Relaxed structures: Ni3V2O8

In Ni3V2O8, one V atom in 4 was replaced by Ti, Nb or Mo. All runs used one cell of 26 atoms, in which the atoms and the lattice relaxed.

Ti substituting for V in Ni3V2O8 (Cmce), 1 in 4, spin-polarized, relaxed in r2SCAN:
26
Lattice="-5.8623 0 0 -2.9312 5.695 -0.0069 0 0.01 -8.2023" pbc="T T T"
O -4.323 1.356 -8.169
O -1.539 1.356 -8.169
Ni -2.931 5.685 -8.196
V -5.862 4.266 -7.248
O -5.862 2.824 -6.309
O -5.862 5.673 -6.151
O -2.931 5.687 -6.187
Ni -4.392 1.488 -6.148
Ni -1.47 1.488 -6.148
O -2.931 2.846 -6.016
V -2.931 4.282 -5.069
O -4.418 1.35 -4.191
O -1.444 1.35 -4.191
Ni -2.931 0.028 -4.11
O -7.407 4.36 -4.068
O -4.317 4.36 -4.068
Ti -5.862 1.437 -3.141
O -5.862 3.006 -2.169
O -2.931 0.04 -2.078
Ni -7.332 4.227 -2.055
Ni -4.393 4.227 -2.055
O -2.931 5.578 -1.981
O -2.931 2.868 -1.89
V -2.931 1.427 -0.951
O -7.251 4.329 -0.036
O -4.474 4.329 -0.036

Ti substituting for V in Ni3V2O8 (Cmce), 1 in 4, spin-polarized, relaxed in PBEsol:
26
Lattice="-5.8026 0 0 -2.9013 5.6604 -0.0056 0 0.0082 -8.1516" pbc="T T T"
O -4.299 1.339 -8.095
O -1.504 1.339 -8.095
Ni -2.901 5.656 -8.147
V -5.803 4.233 -7.213
O -5.803 2.785 -6.26
Ni -4.347 1.479 -6.114
Ni -1.456 1.479 -6.114
O -5.803 5.633 -6.107
O -2.901 5.65 -6.15
O -2.901 2.805 -5.987
V -2.901 4.249 -5.027
O -4.35 1.334 -4.183
O -1.452 1.334 -4.183
Ni -2.901 0.019 -4.086
O -7.31 4.343 -4.019
O -4.296 4.343 -4.019
Ti -5.803 1.43 -3.13
O -2.901 0.043 -2.073
O -5.803 2.982 -2.141
Ni -7.258 4.203 -2.041
Ni -4.347 4.203 -2.041
O -2.901 5.558 -1.965
O -2.901 2.869 -1.886
V -2.901 1.423 -0.937
O -7.198 4.313 -0.056
O -4.408 4.313 -0.056

Ti substituting for V in Ni3V2O8 (Cmce), 1 in 4, spin-polarized, relaxed in r2SCAN+rVV10:
26
Lattice="-5.8399 0 0 -2.92 5.6767 -0.0067 0 0.0097 -8.1715" pbc="T T T"
Ni -2.92 5.668 -8.165
O -4.314 1.357 -8.141
O -1.525 1.357 -8.141
V -5.84 4.25 -7.222
O -5.84 2.817 -6.274
O -2.92 5.671 -6.16
Ni -4.376 1.484 -6.125
Ni -1.464 1.484 -6.125
O -5.84 5.657 -6.132
O -2.92 2.838 -6.007
V -2.92 4.264 -5.049
O -4.393 1.35 -4.172
O -1.447 1.35 -4.172
Ni -2.92 0.025 -4.095
O -7.37 4.34 -4.051
O -4.31 4.34 -4.051
Ti -5.84 1.434 -3.127
O -2.92 0.035 -2.067
O -5.84 2.993 -2.144
Ni -7.304 4.213 -2.047
Ni -4.375 4.213 -2.047
O -2.92 5.561 -1.976
O -2.92 2.857 -1.899
V -2.92 1.425 -0.95
O -7.232 4.31 -0.036
O -4.448 4.31 -0.036

Nb substituting for V in Ni3V2O8 (Cmce), 1 in 4, spin-polarized, relaxed in r2SCAN:
26
Lattice="-5.9162 0 0 -2.9581 5.7325 0.01 0 -0.0144 -8.2759" pbc="T T T"
O -4.357 1.325 -8.263
O -1.559 1.325 -8.263
Ni -2.958 5.687 -8.219
V -5.916 4.281 -7.283
O -5.916 2.816 -6.372
Ni -4.421 1.485 -6.241
Ni -1.496 1.485 -6.241
O -5.916 5.694 -6.182
O -2.958 5.71 -6.212
O -2.958 2.855 -6.075
V -2.958 4.284 -5.118
O -4.427 1.367 -4.237
O -1.489 1.367 -4.237
Ni -5.916 5.709 -4.153
O -7.503 4.384 -4.102
O -4.33 4.384 -4.102
Nb -5.916 1.42 -3.172
O -5.916 2.972 -2.177
O -2.958 0.038 -2.109
Ni -7.401 4.251 -2.03
Ni -4.431 4.251 -2.03
O -2.958 2.878 -1.87
O -2.958 5.664 -1.943
V -2.958 1.418 -0.962
O -7.304 4.373 0.007
O -4.528 4.373 0.007

Nb substituting for V in Ni3V2O8 (Cmce), 1 in 4, spin-polarized, relaxed in PBEsol:
26
Lattice="-5.8522 0 0 -2.9261 5.6994 0.0097 0 -0.014 -8.2195" pbc="T T T"
O -4.331 1.311 -8.187
O -1.521 1.311 -8.187
Ni -2.926 5.66 -8.163
V -5.852 4.253 -7.242
O -5.852 2.781 -6.322
Ni -4.373 1.477 -6.202
Ni -1.479 1.477 -6.202
O -2.926 5.673 -6.173
O -5.852 5.658 -6.131
O -2.926 2.816 -6.047
V -2.926 4.251 -5.075
O -4.36 1.357 -4.225
O -1.492 1.357 -4.225
O -7.401 4.364 -4.051
O -4.303 4.364 -4.051
Ni -5.852 5.67 -4.123
Nb -5.852 1.414 -3.157
O -2.926 0.04 -2.103
O -5.852 2.962 -2.146
Ni -7.322 4.227 -2.018
Ni -4.383 4.227 -2.018
O -2.926 2.884 -1.866
O -2.926 5.636 -1.925
V -2.926 1.416 -0.949
O -7.246 4.357 -0.015
O -4.458 4.357 -0.015

Nb substituting for V in Ni3V2O8 (Cmce), 1 in 4, spin-polarized, relaxed in r2SCAN+rVV10:
26
Lattice="-5.8933 0 0 -2.9466 5.7126 0.0113 0 -0.0163 -8.242" pbc="T T T"
O -4.349 1.324 -8.231
O -1.545 1.324 -8.231
Ni -2.947 5.667 -8.184
V -5.893 4.261 -7.251
O -5.893 2.805 -6.329
Ni -4.403 1.478 -6.216
Ni -1.49 1.478 -6.216
O -5.893 5.676 -6.157
O -2.947 5.692 -6.18
O -2.947 2.844 -6.066
V -2.947 4.263 -5.096
O -4.4 1.369 -4.219
O -1.493 1.369 -4.219
O -7.465 4.36 -4.083
O -4.321 4.36 -4.083
Ni -5.893 5.685 -4.134
Nb -5.893 1.42 -3.16
O -2.947 0.034 -2.099
O -5.893 2.959 -2.148
Ni -7.373 4.235 -2.021
Ni -4.414 4.235 -2.021
O -2.947 2.867 -1.877
O -2.947 5.643 -1.937
V -2.947 1.416 -0.959
O -7.284 4.352 0.009
O -4.502 4.352 0.009

Mo substituting for V in Ni3V2O8 (Cmce), 1 in 4, spin-polarized, relaxed in r2SCAN:
26
Lattice="-5.8975 0 0 -2.9487 5.7275 0.0248 0 -0.0357 -8.2564" pbc="T T T"
O -4.347 1.309 -8.246
O -1.551 1.309 -8.246
Ni -2.949 5.67 -8.189
V -5.897 4.264 -7.255
O -5.897 2.798 -6.342
Ni -4.411 1.466 -6.224
Ni -1.487 1.466 -6.224
O -5.897 5.675 -6.153
O -2.949 5.695 -6.182
O -2.949 2.82 -6.039
V -2.949 4.258 -5.089
O -4.438 1.327 -4.194
O -1.459 1.327 -4.194
O -7.474 4.343 -4.075
O -4.321 4.343 -4.075
Ni -5.897 5.656 -4.138
Mo -5.897 1.451 -3.151
O -5.897 2.945 -2.163
O -2.949 0.029 -2.105
Ni -7.382 4.262 -2.013
Ni -4.413 4.262 -2.013
O -2.949 5.7 -1.966
O -2.949 2.884 -1.869
V -2.949 1.419 -0.97
O -7.286 4.376 0.013
O -4.509 4.376 0.013

Mo substituting for V in Ni3V2O8 (Cmce), 1 in 4, spin-polarized, relaxed in PBEsol:
26
Lattice="-5.8422 0 0 -2.9211 5.7059 0.0161 0 -0.0233 -8.1876" pbc="T T T"
O -4.324 1.306 -8.169
O -1.518 1.306 -8.169
Ni -2.921 5.659 -8.126
V -5.842 4.254 -7.202
O -5.842 2.777 -6.289
Ni -4.37 1.465 -6.18
Ni -1.472 1.465 -6.18
O -5.842 5.67 -6.093
O -2.921 5.683 -6.137
O -2.921 2.794 -5.998
V -2.921 4.246 -5.052
O -4.39 1.35 -4.158
O -1.452 1.35 -4.158
Ni -5.842 5.642 -4.107
O -7.387 4.351 -4.027
O -4.297 4.351 -4.027
Mo -5.842 1.435 -3.127
O -5.842 2.937 -2.156
O -2.921 0.019 -2.103
Ni -7.313 4.239 -2.005
Ni -4.372 4.239 -2.005
O -2.921 5.695 -1.963
O -2.921 2.895 -1.87
V -2.921 1.416 -0.965
O -7.235 4.366 -0.013
O -4.449 4.366 -0.013

Mo substituting for V in Ni3V2O8 (Cmce), 1 in 4, spin-polarized, relaxed in r2SCAN+rVV10:
26
Lattice="-5.8734 0 0 -2.9367 5.7048 0.0272 0 -0.0392 -8.2259" pbc="T T T"
O -4.338 1.306 -8.216
O -1.535 1.306 -8.216
Ni -2.937 5.645 -8.158
V -5.873 4.239 -7.225
O -5.873 2.784 -6.3
Ni -4.392 1.456 -6.201
Ni -1.481 1.456 -6.201
O -2.937 5.671 -6.153
O -5.873 5.652 -6.131
O -2.937 2.807 -6.032
V -2.937 4.233 -5.067
O -4.41 1.325 -4.179
O -1.463 1.325 -4.179
O -7.435 4.315 -4.057
O -4.312 4.315 -4.057
Ni -5.873 5.631 -4.12
Mo -5.873 1.453 -3.141
O -2.937 0.026 -2.096
O -5.873 2.933 -2.134
Ni -7.352 4.246 -2.004
Ni -4.395 4.246 -2.004
O -2.937 5.678 -1.961
O -2.937 2.872 -1.875
V -2.937 1.416 -0.965
O -7.264 4.352 0.015
O -4.482 4.352 0.015
